Ti2W2Cu (Cm)

The starting structure is that of Ti (Fm-3m), with 2/5 of the Ti replaced by W and 1/5 of the Ti replaced by Cu in one ordered arrangement.

Method
PBEsol: plane-wave DFT (VASP), gave the structure
MACE-MPA-0: machine-learned potential, relaxed for itself
LAK: meta-GGA DFT (VASP), at the PBEsol geometry

Computing times, on virtual CPUs of a shared server
Method | k-points | One run
PBEsol (VASP) | 12×12×12 | 3.8 min on 4 CPUs
LAK (VASP) | 12×12×12 | 4.8 min on 16 CPUs
MACE-MPA-0 | n/a | under 1 s on 1 CPU
One run is the wall time to compute the 5-atom cell from scratch, at fixed geometry with those k-points, plus any analysis of its bands, orbitals and charges, which differs between methods.

The density of states is a broadened average over interpolated bands, and can be 20% or more from the value at the Fermi level itself. The k-mesh alone can make changes of about 3% in the density of states, so its trend here is hardly resolved.

Properties
Property | Method and value
Formation energy (eV/atom) | PBEsol gives 0.103, MACE-MPA-0 gives 0.073
Volume per atom (Å³) | PBEsol gives 15.09, MACE-MPA-0 gives 15.39
Bulk modulus (GPa) | MACE-MPA-0 gives 148
Density of states at E_F (states/eV per atom) | PBEsol gives 1.03, LAK gives 0.89

It has no band gap in PBEsol, and the states at the Fermi level are mainly Ti d and W d.

Stability
At 0 K, MACE-MPA-0 finds no imaginary vibration in a supercell of 80 atoms. In PBEsol it is unstable against its elements.

Structure
data_Ti2W2Cu
_symmetry_space_group_name_H-M 'Cm'
_symmetry_Int_Tables_number 8
_cell_length_a 9.585
_cell_length_b 3.235
_cell_length_c 6.784
_cell_angle_alpha 90
_cell_angle_beta 134.16
_cell_angle_gamma 90
loop_
_atom_site_label
_atom_site_fract_x
_atom_site_fract_y
_atom_site_fract_z
Ti1 0.4036 0 0.6007
Ti2 0.5919 0 0.3961
Cu1 0.7946 0 0.2009
W1 0.9956 0 0.9909
W2 0.2143 0 0.8115